Orthorhombic FeNiZn4CdAg from first principles

FeNiZn4CdAg was modelled from MnNiZn6 (P4/mmm) by replacing 33.3% of the Zn by Cd in an ordered pattern, then replacing Mn by Fe, then making a 2 + 2 superlattice of Cd and Ag (100) planes (on the ordered crystal's own axes).

How was it computed?
VASP relaxed the cell in PBEsol, with PBE PAW potentials (Fe, Ni, Zn, Ag, Cd), a 450 eV cutoff, Gaussian smearing of 0.1 eV. A copy was also relaxed with the machine-learned potential PET-OMat-S.

Computing times, on virtual CPUs of a shared Intel Xeon server
Method | k-points | One run
PBEsol (VASP) | 8×6×3 | not given
r2SCAN (VASP) | 8×6×3 | not given
PET-OMat-S | n/a | under 1 s on 1 CPU
PBEsol+DMFT (w2dynamics) | 10×6×4 | 20 min on 16 CPUs
One run is the wall time to compute the 16-atom cell from scratch, at fixed geometry with those k-points, plus any analysis of its bands, orbitals and charges, which differs between methods. DMFT's k-points and times are for primitive cells, which can have fewer atoms, and one run covers its bands and all the iterations of its loop.

In a related crystal, the spin moment per atom still moved on a denser k-mesh. Bulk FeNiZn4CdAg (2 + 2 superlattice) was computed with parallel spins. At its relaxed geometry under PBEsol, one antiparallel start ends within 15 meV per magnetic atom, so the true order is left open. The k-mesh alone can make changes of about 3% in the density of states, so its trend here is hardly resolved.

Where are the atoms?
The crystal is orthorhombic, Pmm2 (No. 25), with a = 3.738 Å, b = 5.451 Å, c = 10.911 Å. Its sites are Fe 1a (0, 0, 0.9995), 1a (0, 0, 0.5001); Ni 1b (0, 1/2, 0.7494), 1b (0, 1/2, 0.2508); Ag 1b (0, 1/2, 0.9975), 1a (0, 0, 0.7524); Cd 1b (0, 1/2, 0.5026), 1a (0, 0, 0.2476); Zn 2h (1/2, 0.253, 0.8738), 2h (1/2, 0.251, 0.3744), 2h (1/2, 0.245, 0.6300), 2h (1/2, 0.258, 0.1218).

What is known of its stability?
At 0 K, PET-OMat-S finds no imaginary vibration in a supercell of 64 atoms. In PBEsol it is unstable against its elements.

What does the calculation predict?
Property | Method and value
Formation energy (eV/atom) | PBEsol gives 0.038, PET-OMat-S gives 0.039
Spin moment per atom (μB) | PBEsol gives 0.29
Volume per atom (Å³) | PBEsol gives 13.90, PET-OMat-S gives 14.69
Bulk modulus (GPa) | PET-OMat-S gives 98

It has no band gap in PBEsol, and the states at the Fermi level are mainly Fe d and Ni d. Dynamical mean-field theory (PBEsol+DMFT in w2dynamics; U = 6.6 eV and J = 0.82 eV on Fe d; U = 8.5 eV and J = 0.93 eV on Ni d) describes the paramagnet at 600 K. Such results depend on U and J. The paramagnet is a metal whose quasiparticles are damped, so its mass enhancement is rough. It has a mass enhancement of 4.2 and unscreened d moments of up to 1.8 μB.